Computed properties of RbAgSnCl6 (P312)

This crystal was built from CsAgSnCl6 (P312) by replacing Cs by Rb.

How was it computed?
HSE06: hybrid DFT (our DFT code), gave the structure
r2SCAN: meta-GGA DFT (our DFT code), relaxed for itself
PBEsol+SOC: plane-wave DFT (VASP), at the HSE06 geometry

Computing times, on virtual CPUs of a shared AMD EPYC server
Method | k-points | One run
HSE06 (our DFT code) | 4×4×3 | 69 s on 2 CPUs
r2SCAN (our DFT code) | 4×4×3 | 31 s on 1 CPU
PBEsol+SOC (VASP) | 4×4×3 | not given
rSCAN (GPAW) | 4×4×3 | not given
TASK (VASP) | 4×4×3 | not given
DSH (VASP) | 3×3×2 | not given
HSE06+BSE (VASP) | 5×5×4 | not given
One run is the wall time to compute the 9-atom cell from scratch, at fixed geometry with those k-points, plus any analysis of its bands, orbitals and charges, which differs between methods. One run of DSH (VASP) leaves out the run for its permittivity. The time of a method with +BSE in its name includes its semilocal bands and screening, but not the run whose gap it borrows.

What does the calculation predict?
Band gap (eV): HSE06 gives 3.43, r2SCAN gives 2.23, PBEsol+SOC gives 1.90
Formation energy (eV/atom): HSE06 gives −1.214, r2SCAN gives −1.318
Volume per atom (Å³): HSE06 gives 32.95, r2SCAN gives 32.11
Harmonic-mean electron mass (m_e): r2SCAN gives 1.078, PBEsol+SOC gives 0.918

In HSE06 the gap is nearly direct. TASK in the program VASP disagrees on the harmonic-mean electron mass, giving 2.504 m_e. The hybrid DSH in the program VASP disagrees on the band gap, giving 5.90 eV. Excitons were added by the Bethe-Salpeter equation (HSE06+BSE, in VASP), on r2SCAN bands moved rigidly to the gap of HSE06. In tests, such excitons' binding energies lay 10 to 90% above those of published calculations. The ions are held still. In a polar crystal their screening weakens the real binding, at times severalfold if it is well under 1 eV. In HSE06+BSE, the lowest direct exciton's binding energy is 1.50 eV. The binding energy counts from the smallest direct gap, and that exciton is dark or weak.

What is known of its stability?
At 0 K, HSE06 finds no imaginary vibration at the zone centre, though PBEsol in our DFT code finds a vibration that is very soft or unstable.

Where are the atoms?
Trigonal, P312 (No. 149), with a = 6.922 Å, c = 7.147 Å
Cl 6l (0.6498, 0.0367, 0.301)
Ag 1d (1/3, 2/3, 1/2)
Sn 1f (2/3, 1/3, 1/2)
Rb 1a (0, 0, 0)

Rb has 6 Cl at 3.35 Å; Ag has 6 Cl at 2.79 Å; Sn has 6 Cl at 2.45 Å.